Computed properties of C14H10N4Se4 (P-1)

C14H10N4Se4 was modelled from C14H10N4O4 (P-1) by replacing O by Se.

The DFT code relaxed the cell in r2SCAN+D3(BJ), with the DFT code's soft PAW datasets, plane waves to 500 eV, Gaussian smearing of 0.1 eV. A copy was also relaxed with rVV10.

Computing times, on virtual CPUs of a shared AMD EPYC server
Method | k-points | One run
r2SCAN+D3(BJ) | 8×4×3 | 94 s on 2 CPUs
rVV10 | 8×4×3 | 1.9 min on 1 CPU
r2SCAN | 8×4×3 | 2.2 min on 4 CPUs
HSE06+D3(BJ) | 8×4×3 | 2.6 min on 8 CPUs
HISS | 5×2×2 | 1.8 min on 2 CPUs
One run is the wall time to compute the 32-atom cell from scratch, at fixed geometry with those k-points, plus any analysis of its bands, orbitals and charges, which differs between methods.

An atom moved by 2.0 Å as the cell relaxed, so its bonds may not be those that it was built with. The cell's proportions changed by 50% as it relaxed. The relaxed crystal lies within 0.1 Å of the higher symmetry C2/m. In a test of crystals so near a higher symmetry, about one in twenty had stopped over 1 meV per atom short of its minimum. The formation energy's elemental references include diamond-cubic C. The density of states is a broadened average over interpolated bands, and can be 20% or more from the value at the Fermi level itself.

Triclinic, P-1 (No. 2), with a = 3.081 Å, b = 7.996 Å, c = 14.619 Å, α = 99.8°, β = 96.0°, γ = 90.1°
H 2i (0.356, 0.687, 0.2130), 2i (0.408, 0.226, 0.3095), 2i (0.277, 0.565, 0.0581), 2i (0.422, 0.542, 0.3401), 2i (0.255, 0.247, 0.0134)
C 2i (0.377, 0.296, 0.2521), 2i (0.303, 0.480, 0.1084), 2i (0.329, 0.210, 0.1585), 2i (0.386, 0.469, 0.2703), 2i (0.292, 0.308, 0.0859), 2i (0.320, 0.032, 0.1379), 2i (0.016, 0.075, 0.5312)
N 2i (0.349, 0.558, 0.1989), 2i (0.311, 0.884, 0.1210)
Se 2i (0.079, 0.080, 0.6606), 2i (0.002, 0.712, 0.5068)

Property | r2SCAN+D3(BJ) | rVV10
Formation energy (eV/atom) | 0.126 | 0.087
Volume per atom (Å³) | 11.03 | 11.33
Density of states within 0.4 eV of E_F (states/eV per atom) | 0.13 | 0.13

It has no band gap in r2SCAN+D3(BJ), and the states at the Fermi level are mainly Se p and C p. It has none in HSE06+D3(BJ) either.

In r2SCAN+D3(BJ) it is unstable against its elements.